Computed properties of PtW2Te3Se3 (R3)

This crystal was modelled from PtPd2Te3Se3 (R3; itself made from PdTe2 by substitution) by replacing Pd by W.

Method
We optimised the atoms and lattice with plane-wave r2SCAN+rVV10 in VASP, keeping the symmetry.

Computing times, on virtual CPUs of a shared AMD EPYC server
Method | k-points | One run
r2SCAN+rVV10 (VASP) | 6×6×6 | 4.5 min on 16 CPUs
LAK (VASP) | 6×6×6 | 6.8 min on 2 CPUs
TM (VASP) | 6×6×6 | 5.4 min on 4 CPUs
One run is the wall time to compute the 9-atom cell from scratch, at fixed geometry with those k-points, plus any analysis of its bands, orbitals and charges, which differs between methods.

The cell's proportions changed by 29% as it relaxed. A machine-learned potential finds that this structure, once disturbed, distorts and gains at least 164 meV per atom. The density of states is a broadened average over interpolated bands, and can be 20% or more from the value at the Fermi level itself.

Structure
The crystal is trigonal (R3). Its primitive cell in POSCAR format:
PtW2Te3Se3
1.0
3.2035 1.8495 6.157
-3.2035 1.8495 6.157
0 -3.699 6.157
Se W Te Pt
3 2 3 1
Direct
0.4156 0.0865 0.7411
0.7411 0.4156 0.0865
0.0865 0.7411 0.4156
0.0085 0.0085 0.0085
0.6742 0.6742 0.6742
0.5787 0.9168 0.2457
0.9168 0.2457 0.5787
0.2457 0.5787 0.9168
0.3329 0.3329 0.3329

Properties
Method | Formation energy (eV/atom) | Volume per atom (Å³) | Density of states at E_F (states/eV per atom)
r2SCAN+rVV10 | −0.047 | 24.32 | 0.68

It has no band gap in r2SCAN+rVV10, and the states at the Fermi level are mainly W d.